Computed properties of HfFe5S6 (P-31m)

This crystal was built from TiS (P63/mmc) by replacing Ti by Hf, then replacing 83.3% of the Hf by Fe in an ordered pattern.

How was it computed?
Our DFT code relaxed the cell in r2SCAN, with our DFT code's soft PAW datasets, plane waves to 500 eV, Gaussian smearing of 0.1 eV. A copy was also relaxed with PBEsol (our DFT code).

Computing times, on virtual CPUs of a shared AMD EPYC server
Method | k-points | One run
r2SCAN (our DFT code) | 7×7×5 | 1.7 min on 1 CPU
PBEsol (our DFT code) | 7×7×5 | 59 s on 1 CPU
rSCAN (VASP) | 7×7×5 | not given
HSE06 (our DFT code) | 7×7×5 | 90 s on 16 CPUs
PBEsol+DMFT (w2dynamics) | 6×6×6 | not given
One run is the wall time to compute the 12-atom cell from scratch, at fixed geometry with those k-points, plus any analysis of its bands, orbitals and charges, which differs between methods. DMFT's k-points and times are for primitive cells, which can have fewer atoms, and one run covers its bands and all the iterations of its loop.

The cell's proportions changed by 31% as it relaxed. A machine-learned potential finds that this structure, once disturbed, distorts and gains at least 13 meV per atom. r2SCAN tends to overstate a metal's moments. The formation energy's elemental references include the S8 molecule. The density of states is a broadened average over interpolated bands, and can be 20% or more from the value at the Fermi level itself. Bulk HfFe5S6 was computed with parallel spins. At its relaxed geometry under PBEsol, one antiparallel start ends about 25 meV per magnetic atom lower, so the moment, gap and stability given are not the ground state's. That test may not hold for r2SCAN, which finds much larger moments. A review of the runs doubts the formation energy, spin moment per atom and density of states from rSCAN (VASP), as the run may have ended in a false, metastable or unconverged electronic or spin state.

Where are the atoms?
data_HfFe5S6
_symmetry_space_group_name_H-M 'P-31m'
_symmetry_Int_Tables_number 162
_cell_length_a 5.943
_cell_length_b 5.943
_cell_length_c 5.532
_cell_angle_alpha 90
_cell_angle_beta 90
_cell_angle_gamma 120
loop_
_atom_site_label
_atom_site_fract_x
_atom_site_fract_y
_atom_site_fract_z
S1 0 0.3387 0.2169
Fe1 0.3333 0.6667 0
Fe2 0 0 0
Fe3 0.3333 0.6667 0.5
Hf1 0 0 0.5

What is known of its stability?
At 0 K, r2SCAN finds it unstable in this magnetic order.

What does the calculation predict?
Property | Method and value
Formation energy (eV/atom) | r2SCAN gives −0.544, PBEsol gives −0.586
Spin moment per atom (μB) | r2SCAN gives 0.50, PBEsol gives 0.47
Volume per atom (Å³) | r2SCAN gives 14.10, PBEsol gives 13.20
Density of states within 0.4 eV of E_F (states/eV per atom) | r2SCAN gives 0.39, PBEsol gives 0.86

It has no band gap in r2SCAN, and the states at the Fermi level are mainly Fe d. rSCAN in the program VASP disagrees on the spin moment per atom, giving 1.04 μB. Dynamical mean-field theory (PBEsol+DMFT in w2dynamics; U = 6.6 eV and J = 0.82 eV on Fe d; a static U of 3 eV on S p) describes the paramagnet at 600 K. Such results depend on U and J, and some true Mott insulators stay metals. The paramagnet is a bad metal, in which d electrons of Fe scatter too strongly to form quasiparticles, so it has no mass enhancement. It has unscreened d moments of up to 2.6 μB.